Relaxed structures: C18H10Cl2O2S2

In C18H10Cl2O2S2, every S atom was replaced by Se or Te. Each began in the structure of C18H10Cl2O2S2, and the atoms and the lattice relaxed within its symmetry.

C18H10Cl2O2S2 (P-1), relaxed in r2SCAN+rVV10 (our DFT code):
{"group": "P-1", "cell": {"a": 3.797, "b": 8.736, "c": 11.165, "alpha": 95.41, "beta": 91.95, "gamma": 90.31}, "sites": [["C", "2i", 0.0893, 0.03, 0.0505], ["C", "2i", 0.1695, 0.1974, 0.0741], ["C", "2i", 0.315, 0.7623, 0.5866], ["C", "2i", 0.3579, 0.6266, 0.6414], ["C", "2i", 0.3608, 0.2274, 0.1895], ["C", "2i", 0.41, 0.0928, 0.2468], ["C", "2i", 0.423, 0.9052, 0.6408], ["C", "2i", 0.4516, 0.5138, 0.182], ["C", "2i", 0.4828, 0.3705, 0.2441], ["Cl", "2i", 0.1215, 0.7527, 0.4428], ["H", "2i", 0.1782, 0.5391, 0.1583], ["H", "2i", 0.2629, 0.5189, 0.5953], ["H", "2i", 0.3778, 0.0089, 0.597], ["H", "2i", 0.4121, 0.4985, 0.9029], ["H", "2i", 0.4339, 0.3883, 0.7619], ["O", "2i", 0.0739, 0.2895, 0.0035], ["S", "2i", 0.2426, 0.9241, 0.1649]]}

C18H10Cl2O2Se2 (P-1), relaxed in rVV10 (our DFT code):
{"group": "P-1", "cell": {"a": 3.873, "b": 8.806, "c": 11.291, "alpha": 94.41, "beta": 91.14, "gamma": 92.14}, "sites": [["C", "2i", 0.0877, 0.0268, 0.0504], ["C", "2i", 0.173, 0.1915, 0.0795], ["C", "2i", 0.3087, 0.7623, 0.5854], ["C", "2i", 0.3571, 0.6286, 0.6419], ["C", "2i", 0.3624, 0.2203, 0.1937], ["C", "2i", 0.4135, 0.9064, 0.6367], ["C", "2i", 0.4173, 0.0878, 0.2532], ["C", "2i", 0.4489, 0.5083, 0.1827], ["C", "2i", 0.482, 0.365, 0.2454], ["Cl", "2i", 0.1119, 0.7491, 0.4433], ["H", "2i", 0.1797, 0.5276, 0.1576], ["H", "2i", 0.2656, 0.5193, 0.5986], ["H", "2i", 0.3629, 0.0087, 0.592], ["H", "2i", 0.4086, 0.4984, 0.9007], ["H", "2i", 0.4467, 0.3929, 0.7609], ["O", "2i", 0.0813, 0.2879, 0.0114], ["Se", "2i", 0.2396, 0.8999, 0.168]]}

C18H10Cl2O2Se2 (P-1), relaxed in r2SCAN+rVV10 (our DFT code):
{"group": "P-1", "cell": {"a": 3.85, "b": 8.79, "c": 11.258, "alpha": 94.92, "beta": 90.53, "gamma": 91.92}, "sites": [["C", "2i", 0.087, 0.0267, 0.0502], ["C", "2i", 0.1716, 0.1915, 0.0792], ["C", "2i", 0.3149, 0.7628, 0.5878], ["C", "2i", 0.3602, 0.2201, 0.1928], ["C", "2i", 0.3611, 0.6295, 0.6434], ["C", "2i", 0.4134, 0.088, 0.2511], ["C", "2i", 0.4195, 0.9064, 0.6392], ["C", "2i", 0.4471, 0.5065, 0.1826], ["C", "2i", 0.4796, 0.3642, 0.2446], ["Cl", "2i", 0.1219, 0.7495, 0.4469], ["H", "2i", 0.1771, 0.5281, 0.1612], ["H", "2i", 0.2692, 0.5207, 0.5998], ["H", "2i", 0.3704, 0.0082, 0.595], ["H", "2i", 0.418, 0.5031, 0.9026], ["H", "2i", 0.4404, 0.3955, 0.7627], ["O", "2i", 0.0803, 0.2867, 0.0124], ["Se", "2i", 0.2379, 0.9028, 0.1664]]}

C18H10Cl2O2Se2 (P-1), relaxed in HSE06+D3 (VASP):
{"group": "P-1", "cell": {"a": 3.991, "b": 8.895, "c": 11.384, "alpha": 95.02, "beta": 92.88, "gamma": 92.06}, "sites": [["C", "2i", 0.0859, 0.0266, 0.0503], ["C", "2i", 0.1709, 0.1898, 0.0785], ["C", "2i", 0.3132, 0.7616, 0.5882], ["C", "2i", 0.3592, 0.2199, 0.1923], ["C", "2i", 0.3597, 0.6309, 0.6445], ["C", "2i", 0.4118, 0.0902, 0.2507], ["C", "2i", 0.4208, 0.9032, 0.6396], ["C", "2i", 0.4464, 0.5029, 0.1825], ["C", "2i", 0.4796, 0.3623, 0.2438], ["Cl", "2i", 0.1174, 0.7475, 0.4493], ["H", "2i", 0.1854, 0.5234, 0.1581], ["H", "2i", 0.2663, 0.5233, 0.6013], ["H", "2i", 0.3736, 0.0034, 0.5951], ["H", "2i", 0.4233, 0.5054, 0.8998], ["H", "2i", 0.4455, 0.3999, 0.7616], ["O", "2i", 0.0809, 0.2822, 0.0106], ["Se", "2i", 0.2368, 0.9069, 0.1673]]}

C18H10Cl2O2Te2 (P-1), relaxed in rVV10 (our DFT code):
{"group": "P-1", "cell": {"a": 4.02, "b": 8.989, "c": 11.388, "alpha": 84.11, "beta": 88.05, "gamma": 84.01}, "sites": [["C", "2i", 0.085, 0.9785, 0.0503], ["C", "2i", 0.1823, 0.8188, 0.0896], ["C", "2i", 0.3023, 0.2328, 0.5871], ["C", "2i", 0.3449, 0.3628, 0.6399], ["C", "2i", 0.3672, 0.7921, 0.2007], ["C", "2i", 0.4148, 0.0892, 0.6379], ["C", "2i", 0.4159, 0.9216, 0.2564], ["C", "2i", 0.4647, 0.5062, 0.1943], ["C", "2i", 0.4931, 0.6474, 0.252], ["Cl", "2i", 0.1033, 0.25, 0.4505], ["H", "2i", 0.203, 0.4921, 0.1775], ["H", "2i", 0.2491, 0.4723, 0.5975], ["H", "2i", 0.369, 0.9903, 0.5957], ["H", "2i", 0.4047, 0.4904, 0.8923], ["H", "2i", 0.4263, 0.5922, 0.7496], ["O", "2i", 0.1021, 0.7188, 0.0298], ["Te", "2i", 0.2151, 0.1309, 0.1625]]}

C18H10Cl2O2Te2 (P-1), relaxed in r2SCAN+rVV10 (our DFT code):
{"group": "P-1", "cell": {"a": 4.019, "b": 8.973, "c": 11.343, "alpha": 83.3, "beta": 87.6, "gamma": 84.14}, "sites": [["C", "2i", 0.0848, 0.9792, 0.0502], ["C", "2i", 0.1805, 0.8194, 0.0907], ["C", "2i", 0.3031, 0.2304, 0.5887], ["C", "2i", 0.345, 0.3604, 0.6397], ["C", "2i", 0.3666, 0.7934, 0.2009], ["C", "2i", 0.4155, 0.923, 0.2544], ["C", "2i", 0.4157, 0.0873, 0.6405], ["C", "2i", 0.4618, 0.5085, 0.1975], ["C", "2i", 0.4925, 0.6493, 0.2532], ["Cl", "2i", 0.1065, 0.2472, 0.4533], ["H", "2i", 0.2002, 0.493, 0.185], ["H", "2i", 0.2487, 0.4693, 0.5964], ["H", "2i", 0.3703, 0.9886, 0.5994], ["H", "2i", 0.4173, 0.4864, 0.8908], ["H", "2i", 0.423, 0.5893, 0.7472], ["O", "2i", 0.0986, 0.7205, 0.0331], ["Te", "2i", 0.2166, 0.1294, 0.1594]]}

C18H10Cl2O2Te2 (P-1), relaxed in HSE06+D3 (VASP):
{"group": "P-1", "cell": {"a": 4.153, "b": 9.079, "c": 11.443, "alpha": 83.16, "beta": 89.51, "gamma": 84.01}, "sites": [["C", "2i", 0.0838, 0.9792, 0.0502], ["C", "2i", 0.18, 0.8206, 0.0898], ["C", "2i", 0.3052, 0.2325, 0.5892], ["C", "2i", 0.3483, 0.3599, 0.6406], ["C", "2i", 0.3649, 0.793, 0.2003], ["C", "2i", 0.4134, 0.9203, 0.2538], ["C", "2i", 0.4186, 0.0911, 0.6412], ["C", "2i", 0.4585, 0.5115, 0.1973], ["C", "2i", 0.4895, 0.6504, 0.2526], ["Cl", "2i", 0.1068, 0.2501, 0.4559], ["H", "2i", 0.2058, 0.4973, 0.1814], ["H", "2i", 0.2525, 0.468, 0.5974], ["H", "2i", 0.3742, 0.9939, 0.5999], ["H", "2i", 0.4226, 0.4843, 0.8883], ["H", "2i", 0.4316, 0.5855, 0.7462], ["O", "2i", 0.0997, 0.7246, 0.0311], ["Te", "2i", 0.217, 0.1248, 0.16]]}
